Relaxed structures: HfSnS4

In HfSnS4, every Sn atom was replaced by V or Nb. Each began in the structure of HfSnS4, and the atoms and the lattice relaxed within its symmetry.

HfVS4 (C2/m), spin-polarized, relaxed in r2SCAN+D3(BJ) (VASP):
{"group": "C2/m", "cell": {"a": 12.983, "b": 3.457, "c": 5.985, "beta": 117.24}, "sites": [["Hf", "2a", 0, 0, 0], ["S", "4i", 0.1211, 0, 0.7713], ["S", "4i", 0.126, 0.5, 0.3035], ["V", "2d", 0, 0.5, 0.5]]}

HfVS4 (C2/m), spin-polarized, relaxed in rev-vdW-DF2 (VASP):
{"group": "C2/m", "cell": {"a": 12.879, "b": 3.43, "c": 5.956, "beta": 117.09}, "sites": [["Hf", "2a", 0, 0, 0], ["S", "4i", 0.1239, 0, 0.773], ["S", "4i", 0.1287, 0.5, 0.3079], ["V", "2d", 0, 0.5, 0.5]]}

HfNbS4 (C2/m), relaxed in rev-vdW-DF2 (VASP):
{"group": "C2/m", "cell": {"a": 13.1, "b": 3.462, "c": 6.037, "beta": 117.18}, "sites": [["Hf", "2a", 0, 0, 0], ["Nb", "2d", 0, 0.5, 0.5], ["S", "4i", 0.1292, 0, 0.7904], ["S", "4i", 0.1297, 0.5, 0.3021]]}

HfVS4 (C2/m), held on the lattice of HfSnS4, spin-polarized, relaxed in r2SCAN+D3(BJ) (VASP):
{"group": "C2/m", "cell": {"a": 13.355, "b": 3.63, "c": 6.36, "beta": 117.42}, "sites": [["Hf", "2a", 0, 0, 0], ["S", "4i", 0.111, 0, 0.4547], ["S", "4i", 0.116, 0.5, 0.9341], ["V", "2d", 0, 0.5, 0.5]]}

HfVS4 (C2/m), held on the lattice of HfSnS4, spin-polarized, relaxed in rev-vdW-DF2 (VASP):
{"group": "C2/m", "cell": {"a": 13.232, "b": 3.641, "c": 6.395, "beta": 117.68}, "sites": [["Hf", "2a", 0, 0, 0], ["S", "4i", 0.1126, 0, 0.4569], ["S", "4i", 0.1176, 0.5, 0.9334], ["V", "2d", 0, 0.5, 0.5]]}
